Relaxed structures: Sn7Si9

Biaxial strain was applied to Sn7Si9 in the (0001) plane. Positive strain is tensile. The atoms and the rest of the lattice relaxed, so that the only stress is the imposed one.

Sn7Si9 (R3m), -1.5% biaxial strain in the (0001) plane, relaxed in PBEsol (VASP):
{"group": "R3m", "cell": {"a": 4.117, "c": 83.072}, "sites": [["Si", "3a", 0, 0, 0.0609], ["Si", "3a", 0, 0, 0.089], ["Si", "3a", 0, 0, 0.1888], ["Si", "3a", 0, 0, 0.2171], ["Si", "3a", 0, 0, 0.3155], ["Si", "3a", 0, 0, 0.3438], ["Si", "3a", 0, 0, 0.685], ["Si", "3a", 0, 0, 0.848], ["Si", "3a", 0, 0, 0.9399], ["Sn", "3a", 0, 0, 0.4334], ["Sn", "3a", 0, 0, 0.4672], ["Sn", "3a", 0, 0, 0.5616], ["Sn", "3a", 0, 0, 0.5955], ["Sn", "3a", 0, 0, 0.7163], ["Sn", "3a", 0, 0, 0.8168], ["Sn", "3a", 0, 0, 0.9711]]}

Sn7Si9 (R3m), -3% biaxial strain in the (0001) plane, relaxed in PBEsol (VASP):
{"group": "R3m", "cell": {"a": 4.055, "c": 83.915}, "sites": [["Si", "3a", 0, 0, 0.0599], ["Si", "3a", 0, 0, 0.152], ["Si", "3a", 0, 0, 0.3148], ["Si", "3a", 0, 0, 0.6564], ["Si", "3a", 0, 0, 0.6844], ["Si", "3a", 0, 0, 0.783], ["Si", "3a", 0, 0, 0.8109], ["Si", "3a", 0, 0, 0.9112], ["Si", "3a", 0, 0, 0.939], ["Sn", "3a", 0, 0, 0.0292], ["Sn", "3a", 0, 0, 0.1829], ["Sn", "3a", 0, 0, 0.2839], ["Sn", "3a", 0, 0, 0.4046], ["Sn", "3a", 0, 0, 0.4381], ["Sn", "3a", 0, 0, 0.5331], ["Sn", "3a", 0, 0, 0.5665]]}

Sn7Si9 (R3m), -4.5% biaxial strain in the (0001) plane, relaxed in PBEsol (VASP):
{"group": "R3m", "cell": {"a": 3.992, "c": 84.813}, "sites": [["Si", "3a", 0, 0, 0.0611], ["Si", "3a", 0, 0, 0.0885], ["Si", "3a", 0, 0, 0.1894], ["Si", "3a", 0, 0, 0.217], ["Si", "3a", 0, 0, 0.3159], ["Si", "3a", 0, 0, 0.3435], ["Si", "3a", 0, 0, 0.6852], ["Si", "3a", 0, 0, 0.8477], ["Si", "3a", 0, 0, 0.9404], ["Sn", "3a", 0, 0, 0.4336], ["Sn", "3a", 0, 0, 0.4666], ["Sn", "3a", 0, 0, 0.5622], ["Sn", "3a", 0, 0, 0.5952], ["Sn", "3a", 0, 0, 0.7158], ["Sn", "3a", 0, 0, 0.8173], ["Sn", "3a", 0, 0, 0.9706]]}

Sn7Si9 (R3m), -4.5% biaxial strain in the (0001) plane, other dimensions held, relaxed in PBEsol (VASP):
{"group": "R3m", "cell": {"a": 3.992, "c": 82.341}, "sites": [["Si", "3a", 0, 0, 0.061], ["Si", "3a", 0, 0, 0.0888], ["Si", "3a", 0, 0, 0.189], ["Si", "3a", 0, 0, 0.217], ["Si", "3a", 0, 0, 0.3157], ["Si", "3a", 0, 0, 0.3437], ["Si", "3a", 0, 0, 0.685], ["Si", "3a", 0, 0, 0.848], ["Si", "3a", 0, 0, 0.9401], ["Sn", "3a", 0, 0, 0.4336], ["Sn", "3a", 0, 0, 0.4668], ["Sn", "3a", 0, 0, 0.5619], ["Sn", "3a", 0, 0, 0.5953], ["Sn", "3a", 0, 0, 0.716], ["Sn", "3a", 0, 0, 0.8172], ["Sn", "3a", 0, 0, 0.9708]]}
